Relaxed structures: ZrMoS2Te2

In ZrMoS2Te2, every Zr atom was replaced by Sn or Hf. Each began in the structure of ZrMoS2Te2, and the atoms and the lattice relaxed within its symmetry.

ZrMoS2Te2 (P-6m2), spin-polarized, relaxed in r2SCAN+rVV10:
{"group": "P-6m2", "cell": {"a": 3.555, "c": 13.153}, "sites": [["Mo", "1c", "1/3", "2/3", 0], ["S", "2h", "1/3", "2/3", 0.3808], ["Te", "2g", 0, 0, 0.1362], ["Zr", "1b", 0, 0, 0.5]]}

ZrMoS2Te2 (P-6m2), spin-polarized, relaxed in rVV10:
{"group": "P-6m2", "cell": {"a": 3.601, "c": 13.047}, "sites": [["Mo", "1c", "1/3", "2/3", 0], ["S", "2h", "1/3", "2/3", 0.3789], ["Te", "2g", 0, 0, 0.1397], ["Zr", "1b", 0, 0, 0.5]]}

SnMoS2Te2 (P-6m2), unstable to distortion according to a learned potential, relaxed in r2SCAN+rVV10:
{"group": "P-6m2", "cell": {"a": 3.564, "c": 13.071}, "sites": [["Mo", "1c", "1/3", "2/3", 0], ["S", "2h", "1/3", "2/3", 0.3769], ["Sn", "1b", 0, 0, 0.5], ["Te", "2g", 0, 0, 0.1367]]}

SnMoS2Te2 (P-6m2), unstable to distortion according to a learned potential, relaxed in rVV10:
{"group": "P-6m2", "cell": {"a": 3.644, "c": 12.876}, "sites": [["Mo", "1c", "1/3", "2/3", 0], ["S", "2h", "1/3", "2/3", 0.3723], ["Sn", "1b", 0, 0, 0.5], ["Te", "2g", 0, 0, 0.1402]]}

HfMoS2Te2 (P-6m2), relaxed in rVV10:
{"group": "P-6m2", "cell": {"a": 3.577, "c": 13.166}, "sites": [["Hf", "1b", 0, 0, 0.5], ["Mo", "1c", "1/3", "2/3", 0], ["S", "2h", "1/3", "2/3", 0.3806], ["Te", "2g", 0, 0, 0.1394]]}
